Relaxed structures: La2PtPd2

Films of La2PtPd2 with (001) faces were cut to different thicknesses. Each has the bulk's composition, and bare surfaces. Indices refer to the conventional cell of the ordered crystal (Immm). The in-plane lattice was held at the bulk's, and all atoms relaxed.

La2PtPd2 (Immm), relaxed in r2SCAN+rVV10:
{"group": "Immm", "cell": {"a": 4.169, "b": 6.737, "c": 8.038}, "sites": [["La", "4i", 0, 0, 0.2698], ["Pd", "4g", 0, 0.2983, 0], ["Pt", "2b", 0, 0.5, 0.5]]}

The (001) surface of La2PtPd2 (Immm), 4.0 Å film, relaxed in r2SCAN:
5
Lattice="6.7955 0 0 0 4.1906 0 0 0 16.6917" pbc="T T F"
La 0 0 6.731
Pt 3.398 0 8.346
Pd 1.461 2.095 8.346
Pd 5.334 2.095 8.346
La 0 0 9.961

The (001) surface of La2PtPd2 (Immm), 4.0 Å film, relaxed in PBEsol:
5
Lattice="6.6708 0 0 0 4.1172 0 0 0 16.6917" pbc="T T F"
La 0 0 6.736
Pt 3.335 0 8.346
Pd 1.438 2.059 8.346
Pd 5.232 2.059 8.346
La 0 0 9.956

The (001) surface of La2PtPd2 (Immm), 4.0 Å film, relaxed in r2SCAN+rVV10:
5
Lattice="6.7367 0 0 0 4.1688 0 0 0 16.6917" pbc="T T F"
La 0 0 6.729
Pt 3.368 0 8.346
Pd 1.455 2.084 8.346
Pd 5.282 2.084 8.346
La 0 0 9.963

The (001) surface of La2PtPd2 (Immm), 8.0 Å film, relaxed in r2SCAN:
10
Lattice="6.7955 0 0 0 4.1906 0 0 0 20.7134" pbc="T T F"
La 0 0 6.793
Pd 1.41 2.095 8.183
Pd 5.386 2.095 8.183
Pt 3.398 0 8.388
La 0 0 10.309
La 3.398 2.095 10.404
Pt 0 2.095 12.326
Pd 1.988 0 12.531
Pd 4.808 0 12.531
La 3.398 2.095 13.92

The (001) surface of La2PtPd2 (Immm), 8.0 Å film, relaxed in PBEsol:
10
Lattice="6.6708 0 0 0 4.1172 0 0 0 20.7134" pbc="T T F"
La 0 0 6.796
Pd 1.398 2.059 8.201
Pd 5.273 2.059 8.201
Pt 3.335 0 8.414
La 0 0 10.262
La 3.335 2.059 10.451
Pt 0 2.059 12.299
Pd 1.937 0 12.512
Pd 4.733 0 12.512
La 3.335 2.059 13.917

The (001) surface of La2PtPd2 (Immm), 8.0 Å film, relaxed in r2SCAN+rVV10:
10
Lattice="6.7367 0 0 0 4.1688 0 0 0 20.7134" pbc="T T F"
La 0 0 6.782
Pd 1.409 2.084 8.19
Pd 5.328 2.084 8.19
Pt 3.368 0 8.414
La 0 0 10.274
La 3.368 2.084 10.44
Pt 0 2.084 12.299
Pd 1.96 0 12.523
Pd 4.777 0 12.523
La 3.368 2.084 13.932

The (001) surface of La2PtPd2 (Immm), 12.1 Å film, relaxed in r2SCAN+rVV10:
15
Lattice="6.7367 0 0 0 4.1688 0 0 0 24.7351" pbc="T T F"
La 0 0 6.773
Pd 1.411 2.084 8.209
Pd 5.325 2.084 8.209
Pt 3.368 0 8.452
La 0 0 10.212
La 3.368 2.084 10.492
Pd 1.999 0 12.368
Pd 4.737 0 12.368
Pt 0 2.084 12.368
La 3.368 2.084 14.243
La 0 0 14.523
Pt 3.368 0 16.283
Pd 1.411 2.084 16.526
Pd 5.325 2.084 16.526
La 0 0 17.962
